Relaxed structures: MoO2Br2

In MoO2Br2, every Br atom was replaced by Cl or I. Each began in the structure of MoO2Br2, and the atoms and the lattice relaxed within its symmetry.

MoO2Br2 (Cc), relaxed in r2SCAN+rVV10:
{"group": "Cc", "cell": {"a": 15.433, "b": 3.911, "c": 7.645, "beta": 104.2}, "sites": [["Br", "4a", 0.161, 0.0191, 0.5357], ["Br", "4a", 0.3389, 0.4806, 0.8763], ["Mo", "4a", 0.4999, 0.431, 0.4986], ["O", "4a", 0.4999, 0.0075, 0.9791], ["O", "4a", 0.4999, 0.4889, 0.7246]]}

MoO2Br2 (Cc), relaxed in rVV10:
{"group": "Cc", "cell": {"a": 15.407, "b": 3.943, "c": 7.706, "beta": 104.34}, "sites": [["Br", "4a", 0.1645, 0.0165, 0.6248], ["Br", "4a", 0.3357, 0.484, 0.9621], ["Mo", "4a", 0.0001, 0.0683, 0.0026], ["O", "4a", 0.0001, 0.0102, 0.7749], ["O", "4a", 0.0001, 0.4902, 0.5213]]}

MoO2I2 (C2/c), relaxed in r2SCAN+rVV10:
{"group": "C2/c", "cell": {"a": 17.233, "b": 3.955, "c": 7.417, "beta": 102.4}, "sites": [["I", "8f", 0.1597, 0.0023, 0.8297], ["Mo", "4e", 0, 0.0805, 0.75], ["O", "4a", 0, 0, 0], ["O", "4e", 0, 0.4842, 0.25]]}

MoO2I2 (C2/c), relaxed in rVV10:
{"group": "C2/c", "cell": {"a": 17.369, "b": 3.94, "c": 7.526, "beta": 102.5}, "sites": [["I", "8f", 0.1618, 0.0044, 0.8308], ["Mo", "4e", 0, 0.0703, 0.75], ["O", "4a", 0, 0, 0], ["O", "4e", 0, 0.4822, 0.25]]}

MoO2I2 (Cc), held on the lattice of MoO2Br2, relaxed in r2SCAN+rVV10:
{"group": "Cc", "cell": {"a": 15.436, "b": 3.91, "c": 7.646, "beta": 104.2}, "sites": [["I", "4a", 0.1721, 0.0145, 0.5365], ["I", "4a", 0.3278, 0.4836, 0.866], ["Mo", "4a", 0.4999, 0.4277, 0.4999], ["O", "4a", 0.4999, 0.0153, 0.9836], ["O", "4a", 0.4999, 0.4901, 0.7284]]}

MoO2I2 (Cc), held on the lattice of MoO2Br2, relaxed in rVV10:
{"group": "Cc", "cell": {"a": 15.404, "b": 3.944, "c": 7.706, "beta": 104.33}, "sites": [["I", "4a", 0.1745, 0.0143, 0.6364], ["I", "4a", 0.3256, 0.4885, 0.9635], ["Mo", "4a", 0.0001, 0.0725, 0.0002], ["O", "4a", 0.0001, 0.0091, 0.7702], ["O", "4a", 0.0001, 0.4815, 0.5153]]}
